Relaxed structures: HfZr2TiO8

One point defect at a time was put into HfZr2TiO8: Zr vacancy (4-fold site); Hf interstitial. The perfect cell has 24 atoms. Its lattice was held, and the atoms relaxed.

A neutral Zr vacancy (4-fold site) in HfZr2TiO8 (I-4), 24-atom cell, spin-polarized, relaxed in r2SCAN (VASP):
23
Lattice="2.5137 2.5137 5.2185 2.5137 2.5137 -5.2185 -5.0274 5.0274 0" pbc="T T T"
Ti -2.342 7.299 -5.123
O -1.391 6.05 -3.921
O 0.872 4.167 -3.366
Zr 0 2.514 -2.591
Hf -2.514 5.027 -2.565
O 1.611 1.61 -1.796
O -1.611 3.417 -1.796
O 3.345 3.808 -1.339
O 1.683 6.246 -1.339
O -1.234 6 -1.128
O 0.808 3.722 -0.704
Zr -2.515 2.618 0.032
Zr -2.512 7.437 0.032
Ti -0.172 5.27 0.096
O 3.635 4.089 0.822
O 1.392 5.965 0.822
O 0.935 1.23 0.91
O -0.935 3.798 0.91
O -1.123 6.518 1.298
O 1.641 3.374 1.852
Hf 0 2.514 2.458
O -1.28 6.569 4.091
O 1.706 3.819 4.515

A neutral Zr vacancy (4-fold site) in HfZr2TiO8 (I-4), 24-atom cell, spin-polarized, relaxed in PBEsol (VASP):
23
Lattice="2.5052 2.5052 5.1802 2.5052 2.5052 -5.1802 -5.0103 5.0103 0" pbc="T T T"
O -1.295 6.122 -3.864
O 0.919 4.077 -3.418
Zr 0 2.505 -2.521
O -1.524 3.529 -1.649
O -3.487 6.492 -1.649
O 3.409 3.783 -1.374
O 1.602 6.237 -1.374
O -1.187 6.064 -1.149
O 0.929 3.766 -0.777
Zr -2.525 2.591 0.019
Ti -0.069 5.238 -0.002
Zr -2.486 7.429 0.019
Ti 0.069 9.793 -0.002
O 0.914 1.218 0.866
O -0.914 3.792 0.866
O 3.793 3.934 1.028
O 1.218 6.087 1.028
O -1.21 6.403 1.316
O 1.587 3.438 1.762
Hf 0 2.505 2.475
Hf 0 7.515 2.557
O -1.318 6.462 4.031
O 1.576 3.75 4.403

A neutral Hf interstitial in HfZr2TiO8 (I-4), 24-atom cell, relaxed in r2SCAN (VASP):
25
Lattice="2.5137 2.5137 5.2185 2.5137 2.5137 -5.2185 -5.0274 5.0274 0" pbc="T T T"
O 1.125 3.825 -3.69
O -1.023 6.206 -3.665
Zr 0 2.514 -2.491
Zr 0 7.541 -2.326
O -1.54 3.718 -1.57
O -3.487 6.337 -1.57
O 3.561 3.774 -1.534
O 1.466 6.281 -1.534
O 1.038 3.772 -1.108
O -1.03 6.267 -0.945
Zr 2.488 2.691 -0.014
Hf -2.514 5.027 0.022
Ti 0.169 4.998 0.016
Ti 4.858 5.056 0.016
Zr 2.54 7.363 -0.014
O 1.052 1.236 1.014
O -1.052 3.791 1.014
O 1.133 6.218 1.091
O -1.133 8.864 1.091
O 1.389 3.716 1.528
O -1.49 6.362 1.553
Hf 0 7.541 2.317
Hf 0 2.514 2.428
O 1.476 3.769 4.11
O -1.484 6.302 4.273

A neutral Hf interstitial in HfZr2TiO8 (I-4), 24-atom cell, relaxed in PBEsol (VASP):
25
Lattice="2.5052 2.5052 5.1802 2.5052 2.5052 -5.1802 -5.0103 5.0103 0" pbc="T T T"
O 1.13 3.806 -3.681
O -1.031 6.184 -3.671
Zr 0 2.505 -2.466
Zr 0 7.515 -2.323
O -1.508 3.693 -1.527
O 3.57 3.758 -1.499
O -3.502 6.328 -1.527
O 1.44 6.263 -1.499
O 1.062 3.79 -1.125
O -1.048 6.228 -0.976
Zr 2.482 2.692 -0.01
Hf -2.505 5.01 0.016
Ti 0.164 4.986 0.014
Ti 4.846 5.035 0.014
Zr 2.528 7.329 -0.01
O 1.06 1.22 1.03
O -1.06 3.79 1.03
O 1.135 6.186 1.104
O -1.135 8.845 1.104
O 1.375 3.709 1.499
O -1.474 6.342 1.509
Hf 0 7.515 2.318
Hf 0 2.505 2.426
O 1.443 3.726 4.055
O -1.457 6.298 4.204
